Relaxed structures: NpH2

Biaxial strain was applied to NpH2 in the (001) plane. Positive strain is tensile. The atoms and the rest of the lattice relaxed, so that the only stress is the imposed one.

NpH2 (Fm-3m), spin-polarized, not the ground state, relaxed in rVV10 (our DFT code):
{"group": "Fm-3m", "cell": {"a": 5.296}, "sites": [["H", "8c", 0.25, 0.25, 0.25], ["Np", "4a", 0, 0, 0]]}

NpH2 (Fm-3m), spin-polarized, not the ground state, relaxed in r2SCAN (VASP) (doubtful: the cell's symmetry or starting geometry may have kept it from a lower structure):
{"group": "Fm-3m", "cell": {"a": 5.231}, "sites": [["H", "8c", 0.25, 0.25, 0.25], ["Np", "4a", 0, 0, 0]]}

NpH2 (Fm-3m), spin-polarized, not the ground state, relaxed in HSE06 (our DFT code) (doubtful: the cell's symmetry or starting geometry may have kept it from a lower structure):
{"group": "Fm-3m", "cell": {"a": 5.2}, "sites": [["H", "8c", 0.25, 0.25, 0.25], ["Np", "4a", 0, 0, 0]]}

NpH2 (Fm-3m), +0.8% biaxial strain in the (001) plane, spin-polarized, not the ground state, relaxed in PBEsol (our DFT code):
{"group": "I4/mmm", "cell": {"a": 3.665, "c": 5.074}, "sites": [["H", "4d", 0, 0.5, 0.25], ["Np", "2a", 0, 0, 0]]}

NpH2 (Fm-3m), +0.8% biaxial strain in the (001) plane, spin-polarized, not the ground state, relaxed in rVV10 (our DFT code):
{"group": "I4/mmm", "cell": {"a": 3.775, "c": 5.24}, "sites": [["H", "4d", 0, 0.5, 0.25], ["Np", "2a", 0, 0, 0]]}

NpH2 (Fm-3m), +0.8% biaxial strain in the (001) plane, spin-polarized, not the ground state, relaxed in r2SCAN (VASP) (doubtful: the cells may be in different spin or electronic states, so their differences needn't come from the stated change):
{"group": "I4/mmm", "cell": {"a": 3.727, "c": 5.162}, "sites": [["H", "4d", 0, 0.5, 0.25], ["Np", "2a", 0, 0, 0]]}

NpH2 (Fm-3m), +0.8% biaxial strain in the (001) plane, spin-polarized, not the ground state, relaxed in HSE06 (our DFT code) (doubtful: the cells may be in different spin or electronic states, so their differences needn't come from the stated change):
{"group": "I4/mmm", "cell": {"a": 3.707, "c": 5.121}, "sites": [["H", "4d", 0, 0.5, 0.25], ["Np", "2a", 0, 0, 0]]}

NpH2 (Fm-3m), +1.6% biaxial strain in the (001) plane, spin-polarized, not the ground state, relaxed in PBEsol (our DFT code):
{"group": "I4/mmm", "cell": {"a": 3.694, "c": 5.005}, "sites": [["H", "4d", 0, 0.5, 0.25], ["Np", "2a", 0, 0, 0]]}

NpH2 (Fm-3m), +1.6% biaxial strain in the (001) plane, spin-polarized, not the ground state, relaxed in rVV10 (our DFT code):
{"group": "I4/mmm", "cell": {"a": 3.805, "c": 5.184}, "sites": [["H", "4d", 0, 0.5, 0.25], ["Np", "2a", 0, 0, 0]]}

NpH2 (Fm-3m), +1.6% biaxial strain in the (001) plane, spin-polarized, not the ground state, relaxed in r2SCAN (VASP) (doubtful: the cells may be in different spin or electronic states, so their differences needn't come from the stated change):
{"group": "I4/mmm", "cell": {"a": 3.757, "c": 5.113}, "sites": [["H", "4d", 0, 0.5, 0.25], ["Np", "2a", 0, 0, 0]]}

NpH2 (Fm-3m), +1.6% biaxial strain in the (001) plane, spin-polarized, not the ground state, relaxed in HSE06 (our DFT code) (doubtful: the cells may be in different spin or electronic states, so their differences needn't come from the stated change):
{"group": "I4/mmm", "cell": {"a": 3.736, "c": 5.071}, "sites": [["H", "4d", 0, 0.5, 0.25], ["Np", "2a", 0, 0, 0]]}

NpH2 (Fm-3m), +2.4% biaxial strain in the (001) plane, spin-polarized, not the ground state, relaxed in PBEsol (our DFT code):
{"group": "I4/mmm", "cell": {"a": 3.724, "c": 4.933}, "sites": [["H", "4d", 0, 0.5, 0.25], ["Np", "2a", 0, 0, 0]]}

NpH2 (Fm-3m), +2.4% biaxial strain in the (001) plane, spin-polarized, not the ground state, relaxed in rVV10 (our DFT code):
{"group": "I4/mmm", "cell": {"a": 3.835, "c": 5.126}, "sites": [["H", "4d", 0, 0.5, 0.25], ["Np", "2a", 0, 0, 0]]}

NpH2 (Fm-3m), +2.4% biaxial strain in the (001) plane, spin-polarized, not the ground state, relaxed in r2SCAN (VASP) (doubtful: the cells may be in different spin or electronic states, so their differences needn't come from the stated change):
{"group": "I4/mmm", "cell": {"a": 3.786, "c": 5.066}, "sites": [["H", "4d", 0, 0.5, 0.25], ["Np", "2a", 0, 0, 0]]}

NpH2 (Fm-3m), +2.4% biaxial strain in the (001) plane, spin-polarized, not the ground state, relaxed in HSE06 (our DFT code) (doubtful: the cells may be in different spin or electronic states, so their differences needn't come from the stated change):
{"group": "I4/mmm", "cell": {"a": 3.765, "c": 5.02}, "sites": [["H", "4d", 0, 0.5, 0.25], ["Np", "2a", 0, 0, 0]]}

NpH2 (Fm-3m), +2.4% biaxial strain in the (001) plane, other dimensions held, spin-polarized, not the ground state, relaxed in PBEsol (our DFT code):
{"group": "I4/mmm", "cell": {"a": 3.724, "c": 5.142}, "sites": [["H", "4d", 0, 0.5, 0.25], ["Np", "2a", 0, 0, 0]]}

NpH2 (Fm-3m), +2.4% biaxial strain in the (001) plane, other dimensions held, spin-polarized, not the ground state, relaxed in rVV10 (our DFT code):
{"group": "I4/mmm", "cell": {"a": 3.835, "c": 5.296}, "sites": [["H", "4d", 0, 0.5, 0.25], ["Np", "2a", 0, 0, 0]]}

NpH2 (Fm-3m), +2.4% biaxial strain in the (001) plane, other dimensions held, spin-polarized, not the ground state, relaxed in r2SCAN (VASP) (doubtful: the cells may be in different spin or electronic states, so their differences needn't come from the stated change):
{"group": "I4/mmm", "cell": {"a": 3.786, "c": 5.229}, "sites": [["H", "4d", 0, 0.5, 0.25], ["Np", "2a", 0, 0, 0]]}

NpH2 (Fm-3m), +2.4% biaxial strain in the (001) plane, other dimensions held, spin-polarized, not the ground state, relaxed in HSE06 (our DFT code) (doubtful: the cells may be in different spin or electronic states, so their differences needn't come from the stated change):
{"group": "I4/mmm", "cell": {"a": 3.765, "c": 5.2}, "sites": [["H", "4d", 0, 0.5, 0.25], ["Np", "2a", 0, 0, 0]]}
